Relaxed structures: TiMnSb

In TiMnSb, every Mn atom was replaced by Co or Ni. Each began in the structure of TiMnSb, and the atoms and the lattice relaxed within its symmetry.

TiMnSb (P4/nmm), relaxed in LAK (VASP):
{"group": "P4/nmm", "origin": 2, "cell": {"a": 4.182, "c": 6.128}, "sites": [["Mn", "2a", 0.25, 0.75, 0], ["Sb", "2c", 0.25, 0.25, 0.27], ["Ti", "2c", 0.25, 0.25, 0.7595]]}

TiMnSb (P4/nmm), relaxed in MS0 (VASP):
{"group": "P4/nmm", "origin": 2, "cell": {"a": 4.117, "c": 6.011}, "sites": [["Mn", "2a", 0.25, 0.75, 0], ["Sb", "2c", 0.25, 0.25, 0.27], ["Ti", "2c", 0.25, 0.25, 0.7564]]}

TiMnSb (P4/nmm), relaxed in HSE06 (our DFT code):
{"group": "P4/nmm", "origin": 2, "cell": {"a": 4.115, "c": 5.981}, "sites": [["Mn", "2a", 0.25, 0.75, 0], ["Sb", "2c", 0.25, 0.25, 0.272], ["Ti", "2c", 0.25, 0.25, 0.7634]]}

TiMnSb (P4/nmm), relaxed in HISS+SOC (our DFT code):
{"group": "P4/nmm", "origin": 2, "cell": {"a": 4.113, "c": 5.933}, "sites": [["Mn", "2a", 0.25, 0.75, 0], ["Sb", "2c", 0.25, 0.25, 0.2727], ["Ti", "2c", 0.25, 0.25, 0.7662]]}

TiMnSb (P4/nmm), relaxed in LDA (CP2K):
{"group": "P4/nmm", "origin": 2, "cell": {"a": 4.038, "c": 5.985}, "sites": [["Mn", "2a", 0.25, 0.75, 0], ["Sb", "2c", 0.25, 0.25, 0.2768], ["Ti", "2c", 0.25, 0.25, 0.7565]]}

TiCoSb (P4/nmm), relaxed in PBEsol (our DFT code):
{"group": "P4/nmm", "origin": 2, "cell": {"a": 3.914, "c": 6.214}, "sites": [["Co", "2a", 0.25, 0.75, 0], ["Sb", "2c", 0.25, 0.25, 0.2651], ["Ti", "2c", 0.25, 0.25, 0.7082]]}

TiCoSb (P4/nmm), relaxed in LAK (VASP):
{"group": "P4/nmm", "origin": 2, "cell": {"a": 3.979, "c": 6.337}, "sites": [["Co", "2a", 0.25, 0.75, 0], ["Sb", "2c", 0.25, 0.25, 0.2629], ["Ti", "2c", 0.25, 0.25, 0.7033]]}

TiCoSb (P4/nmm), relaxed in HSE06 (our DFT code):
{"group": "P4/nmm", "origin": 2, "cell": {"a": 3.894, "c": 6.258}, "sites": [["Co", "2a", 0.25, 0.75, 0], ["Sb", "2c", 0.25, 0.25, 0.2615], ["Ti", "2c", 0.25, 0.25, 0.7003]]}

TiCoSb (P4/nmm), relaxed in HISS+SOC (our DFT code):
{"group": "P4/nmm", "origin": 2, "cell": {"a": 3.87, "c": 6.235}, "sites": [["Co", "2a", 0.25, 0.75, 0], ["Sb", "2c", 0.25, 0.25, 0.259], ["Ti", "2c", 0.25, 0.25, 0.697]]}

TiCoSb (P4/nmm), relaxed in LDA (CP2K):
{"group": "P4/nmm", "origin": 2, "cell": {"a": 3.896, "c": 6.151}, "sites": [["Co", "2a", 0.25, 0.75, 0], ["Sb", "2c", 0.25, 0.25, 0.2687], ["Ti", "2c", 0.25, 0.25, 0.7126]]}

TiNiSb (P4/nmm), relaxed in PBEsol (our DFT code):
{"group": "P4/nmm", "origin": 2, "cell": {"a": 3.96, "c": 6.202}, "sites": [["Ni", "2a", 0.25, 0.75, 0], ["Sb", "2c", 0.25, 0.25, 0.26], ["Ti", "2c", 0.25, 0.25, 0.6994]]}

TiNiSb (P4/nmm), relaxed in LAK (VASP):
{"group": "P4/nmm", "origin": 2, "cell": {"a": 4.048, "c": 6.304}, "sites": [["Ni", "2a", 0.25, 0.75, 0], ["Sb", "2c", 0.25, 0.25, 0.2588], ["Ti", "2c", 0.25, 0.25, 0.6998]]}

TiNiSb (P4/nmm), relaxed in MS0 (VASP):
{"group": "P4/nmm", "origin": 2, "cell": {"a": 3.991, "c": 6.174}, "sites": [["Ni", "2a", 0.25, 0.75, 0], ["Sb", "2c", 0.25, 0.25, 0.2546], ["Ti", "2c", 0.25, 0.25, 0.6988]]}

TiNiSb (P4/nmm), relaxed in HSE06 (our DFT code):
{"group": "P4/nmm", "origin": 2, "cell": {"a": 3.992, "c": 6.169}, "sites": [["Ni", "2a", 0.25, 0.75, 0], ["Sb", "2c", 0.25, 0.25, 0.256], ["Ti", "2c", 0.25, 0.25, 0.6992]]}

TiNiSb (P4/nmm), relaxed in HISS+SOC (our DFT code):
{"group": "P4/nmm", "origin": 2, "cell": {"a": 3.974, "c": 6.14}, "sites": [["Ni", "2a", 0.25, 0.75, 0], ["Sb", "2c", 0.25, 0.25, 0.2543], ["Ti", "2c", 0.25, 0.25, 0.6971]]}

TiNiSb (P4/nmm), relaxed in LDA (CP2K):
{"group": "P4/nmm", "origin": 2, "cell": {"a": 3.935, "c": 6.142}, "sites": [["Ni", "2a", 0.25, 0.75, 0], ["Sb", "2c", 0.25, 0.25, 0.2633], ["Ti", "2c", 0.25, 0.25, 0.7031]]}
